Relaxed structures: MgSiO3

In MgSiO3, every Si atom was replaced by Ge or Sn. Each began in the structure of MgSiO3, and the atoms and the lattice relaxed within its symmetry.

MgSiO3 (R-3), relaxed in PBE (VASP):
{"group": "R-3", "cell": {"a": 4.782, "c": 13.701}, "sites": [["Mg", "6c", 0, 0, 0.3604], ["O", "18f", 0.0116, 0.6303, 0.4263], ["Si", "6c", 0, 0, 0.1578]]}

MgSiO3 (R-3), relaxed in PBE+D3(BJ) (CP2K):
{"group": "R-3", "cell": {"a": 4.778, "c": 13.651}, "sites": [["Mg", "6c", 0, 0, 0.3623], ["O", "18f", 0.0118, 0.6281, 0.4263], ["Si", "6c", 0, 0, 0.1575]]}

MgGeO3 (R-3), relaxed in PBE+D3(BJ) (CP2K):
{"group": "R-3", "cell": {"a": 5.024, "c": 13.854}, "sites": [["Ge", "6c", 0, 0, 0.1523], ["Mg", "6c", 0, 0, 0.3609], ["O", "18f", 0.0191, 0.3783, 0.4219]]}

MgSnO3 (R-3), relaxed in PBE+D3(BJ) (CP2K):
{"group": "R-3", "cell": {"a": 5.353, "c": 14.188}, "sites": [["Mg", "6c", 0, 0, 0.3579], ["O", "18f", 0.0054, 0.7041, 0.7504], ["Sn", "6c", 0, 0, 0.1447]]}

MgGeO3 (R-3), held on the lattice of MgSiO3, relaxed in PBE (VASP):
{"group": "R-3", "cell": {"a": 4.782, "c": 13.701}, "sites": [["Ge", "6c", 0, 0, 0.1532], ["Mg", "6c", 0, 0, 0.3552], ["O", "18f", 0.0182, 0.647, 0.4213]]}

MgGeO3 (R-3), held on the lattice of MgSiO3, relaxed in PBE+D3(BJ) (CP2K):
{"group": "R-3", "cell": {"a": 4.778, "c": 13.65}, "sites": [["Ge", "6c", 0, 0, 0.1524], ["Mg", "6c", 0, 0, 0.3566], ["O", "18f", 0.0189, 0.3734, 0.4211]]}
